Relaxed structures: InGaAl2N4

Hydrostatic pressure was applied to InGaAl2N4. The atoms and the lattice relaxed at each pressure.

InGaAl2N4 (P-6m2), unstable to distortion according to a learned potential, relaxed in r2SCAN (our DFT code):
{"group": "P-6m2", "cell": {"a": 3.453, "c": 8.965}, "sites": [["Al", "2h", "1/3", "2/3", 0.2694], ["Ga", "1f", "2/3", "1/3", 0.5], ["In", "1e", "2/3", "1/3", 0], ["N", "1c", "1/3", "2/3", 0], ["N", "1d", "1/3", "2/3", 0.5], ["N", "2i", "2/3", "1/3", 0.2667]]}

InGaAl2N4 (P-6m2), unstable to distortion according to a learned potential, relaxed in PBEsol (VASP):
{"group": "P-6m2", "cell": {"a": 3.454, "c": 8.968}, "sites": [["Al", "2h", "1/3", "2/3", 0.2683], ["Ga", "1f", "2/3", "1/3", 0.5], ["In", "1e", "2/3", "1/3", 0], ["N", "1c", "1/3", "2/3", 0], ["N", "1d", "1/3", "2/3", 0.5], ["N", "2i", "2/3", "1/3", 0.2661]]}

InGaAl2N4 (P-6m2), unstable to distortion according to a learned potential, relaxed in PBE+D3(BJ)-ATM (our DFT code):
{"group": "P-6m2", "cell": {"a": 3.461, "c": 9.008}, "sites": [["Al", "2h", "1/3", "2/3", 0.2688], ["Ga", "1f", "2/3", "1/3", 0.5], ["In", "1e", "2/3", "1/3", 0], ["N", "1c", "1/3", "2/3", 0], ["N", "1d", "1/3", "2/3", 0.5], ["N", "2i", "2/3", "1/3", 0.2662]]}

InGaAl2N4 (P-6m2), unstable to distortion according to a learned potential, relaxed in r2SCAN+D3(BJ)-ATM+SOC (our DFT code):
{"group": "P-6m2", "cell": {"a": 3.448, "c": 8.926}, "sites": [["Al", "2h", "1/3", "2/3", 0.2688], ["Ga", "1f", "2/3", "1/3", 0.5], ["In", "1e", "2/3", "1/3", 0], ["N", "1c", "1/3", "2/3", 0], ["N", "1d", "1/3", "2/3", 0.5], ["N", "2i", "2/3", "1/3", 0.2663]]}

InGaAl2N4 (P-6m2), at 2 GPa, relaxed in r2SCAN (our DFT code):
{"group": "P-6m2", "cell": {"a": 3.445, "c": 8.906}, "sites": [["Al", "2h", "1/3", "2/3", 0.2686], ["Ga", "1f", "2/3", "1/3", 0.5], ["In", "1e", "2/3", "1/3", 0], ["N", "1c", "1/3", "2/3", 0], ["N", "1d", "1/3", "2/3", 0.5], ["N", "2i", "2/3", "1/3", 0.2662]]}

InGaAl2N4 (P-6m2), at 2 GPa, relaxed in PBEsol (VASP):
{"group": "P-6m2", "cell": {"a": 3.445, "c": 8.911}, "sites": [["Al", "2h", "1/3", "2/3", 0.2675], ["Ga", "1f", "2/3", "1/3", 0.5], ["In", "1e", "2/3", "1/3", 0], ["N", "1c", "1/3", "2/3", 0], ["N", "1d", "1/3", "2/3", 0.5], ["N", "2i", "2/3", "1/3", 0.2656]]}

InGaAl2N4 (P-6m2), at 2 GPa, relaxed in PBE+D3(BJ)-ATM (our DFT code):
{"group": "P-6m2", "cell": {"a": 3.452, "c": 8.947}, "sites": [["Al", "2h", "1/3", "2/3", 0.2679], ["Ga", "1f", "2/3", "1/3", 0.5], ["In", "1e", "2/3", "1/3", 0], ["N", "1c", "1/3", "2/3", 0], ["N", "1d", "1/3", "2/3", 0.5], ["N", "2i", "2/3", "1/3", 0.2657]]}

InGaAl2N4 (P-6m2), at 2 GPa, relaxed in r2SCAN+D3(BJ)-ATM+SOC (our DFT code):
{"group": "P-6m2", "cell": {"a": 3.44, "c": 8.871}, "sites": [["Al", "2h", "1/3", "2/3", 0.2681], ["Ga", "1f", "2/3", "1/3", 0.5], ["In", "1e", "2/3", "1/3", 0], ["N", "1c", "1/3", "2/3", 0], ["N", "1d", "1/3", "2/3", 0.5], ["N", "2i", "2/3", "1/3", 0.2659]]}

InGaAl2N4 (P-6m2), at 4 GPa, relaxed in r2SCAN (our DFT code):
{"group": "P-6m2", "cell": {"a": 3.437, "c": 8.854}, "sites": [["Al", "2h", "1/3", "2/3", 0.2678], ["Ga", "1f", "2/3", "1/3", 0.5], ["In", "1e", "2/3", "1/3", 0], ["N", "1c", "1/3", "2/3", 0], ["N", "1d", "1/3", "2/3", 0.5], ["N", "2i", "2/3", "1/3", 0.2657]]}

InGaAl2N4 (P-6m2), at 4 GPa, relaxed in PBEsol (VASP):
{"group": "P-6m2", "cell": {"a": 3.436, "c": 8.859}, "sites": [["Al", "2h", "1/3", "2/3", 0.2669], ["Ga", "1f", "2/3", "1/3", 0.5], ["In", "1e", "2/3", "1/3", 0], ["N", "1c", "1/3", "2/3", 0], ["N", "1d", "1/3", "2/3", 0.5], ["N", "2i", "2/3", "1/3", 0.2652]]}

InGaAl2N4 (P-6m2), at 4 GPa, relaxed in PBE+D3(BJ)-ATM (our DFT code):
{"group": "P-6m2", "cell": {"a": 3.443, "c": 8.892}, "sites": [["Al", "2h", "1/3", "2/3", 0.2672], ["Ga", "1f", "2/3", "1/3", 0.5], ["In", "1e", "2/3", "1/3", 0], ["N", "1c", "1/3", "2/3", 0], ["N", "1d", "1/3", "2/3", 0.5], ["N", "2i", "2/3", "1/3", 0.2652]]}

InGaAl2N4 (P-6m2), at 4 GPa, relaxed in r2SCAN+D3(BJ)-ATM+SOC (our DFT code):
{"group": "P-6m2", "cell": {"a": 3.431, "c": 8.822}, "sites": [["Al", "2h", "1/3", "2/3", 0.2674], ["Ga", "1f", "2/3", "1/3", 0.5], ["In", "1e", "2/3", "1/3", 0], ["N", "1c", "1/3", "2/3", 0], ["N", "1d", "1/3", "2/3", 0.5], ["N", "2i", "2/3", "1/3", 0.2655]]}

InGaAl2N4 (P-6m2), at 6 GPa, relaxed in r2SCAN (our DFT code):
{"group": "P-6m2", "cell": {"a": 3.429, "c": 8.807}, "sites": [["Al", "2h", "1/3", "2/3", 0.2672], ["Ga", "1f", "2/3", "1/3", 0.5], ["In", "1e", "2/3", "1/3", 0], ["N", "1c", "1/3", "2/3", 0], ["N", "1d", "1/3", "2/3", 0.5], ["N", "2i", "2/3", "1/3", 0.2653]]}

InGaAl2N4 (P-6m2), at 6 GPa, relaxed in PBEsol (VASP):
{"group": "P-6m2", "cell": {"a": 3.428, "c": 8.813}, "sites": [["Al", "2h", "1/3", "2/3", 0.2663], ["Ga", "1f", "2/3", "1/3", 0.5], ["In", "1e", "2/3", "1/3", 0], ["N", "1c", "1/3", "2/3", 0], ["N", "1d", "1/3", "2/3", 0.5], ["N", "2i", "2/3", "1/3", 0.2648]]}

InGaAl2N4 (P-6m2), at 6 GPa, relaxed in PBE+D3(BJ)-ATM (our DFT code):
{"group": "P-6m2", "cell": {"a": 3.434, "c": 8.843}, "sites": [["Al", "2h", "1/3", "2/3", 0.2666], ["Ga", "1f", "2/3", "1/3", 0.5], ["In", "1e", "2/3", "1/3", 0], ["N", "1c", "1/3", "2/3", 0], ["N", "1d", "1/3", "2/3", 0.5], ["N", "2i", "2/3", "1/3", 0.2649]]}

InGaAl2N4 (P-6m2), at 6 GPa, relaxed in r2SCAN+D3(BJ)-ATM+SOC (our DFT code):
{"group": "P-6m2", "cell": {"a": 3.423, "c": 8.778}, "sites": [["Al", "2h", "1/3", "2/3", 0.2668], ["Ga", "1f", "2/3", "1/3", 0.5], ["In", "1e", "2/3", "1/3", 0], ["N", "1c", "1/3", "2/3", 0], ["N", "1d", "1/3", "2/3", 0.5], ["N", "2i", "2/3", "1/3", 0.2651]]}

InGaAl2N4 (P-6m2), at 8 GPa, relaxed in r2SCAN (our DFT code):
{"group": "P-6m2", "cell": {"a": 3.421, "c": 8.764}, "sites": [["Al", "2h", "1/3", "2/3", 0.2667], ["Ga", "1f", "2/3", "1/3", 0.5], ["In", "1e", "2/3", "1/3", 0], ["N", "1c", "1/3", "2/3", 0], ["N", "1d", "1/3", "2/3", 0.5], ["N", "2i", "2/3", "1/3", 0.265]]}

InGaAl2N4 (P-6m2), at 8 GPa, relaxed in PBEsol (VASP):
{"group": "P-6m2", "cell": {"a": 3.419, "c": 8.77}, "sites": [["Al", "2h", "1/3", "2/3", 0.2658], ["Ga", "1f", "2/3", "1/3", 0.5], ["In", "1e", "2/3", "1/3", 0], ["N", "1c", "1/3", "2/3", 0], ["N", "1d", "1/3", "2/3", 0.5], ["N", "2i", "2/3", "1/3", 0.2646]]}

InGaAl2N4 (P-6m2), at 8 GPa, relaxed in PBE+D3(BJ)-ATM (our DFT code):
{"group": "P-6m2", "cell": {"a": 3.426, "c": 8.798}, "sites": [["Al", "2h", "1/3", "2/3", 0.2661], ["Ga", "1f", "2/3", "1/3", 0.5], ["In", "1e", "2/3", "1/3", 0], ["N", "1c", "1/3", "2/3", 0], ["N", "1d", "1/3", "2/3", 0.5], ["N", "2i", "2/3", "1/3", 0.2646]]}

InGaAl2N4 (P-6m2), at 8 GPa, relaxed in r2SCAN+D3(BJ)-ATM+SOC (our DFT code):
{"group": "P-6m2", "cell": {"a": 3.415, "c": 8.737}, "sites": [["Al", "2h", "1/3", "2/3", 0.2663], ["Ga", "1f", "2/3", "1/3", 0.5], ["In", "1e", "2/3", "1/3", 0], ["N", "1c", "1/3", "2/3", 0], ["N", "1d", "1/3", "2/3", 0.5], ["N", "2i", "2/3", "1/3", 0.2648]]}
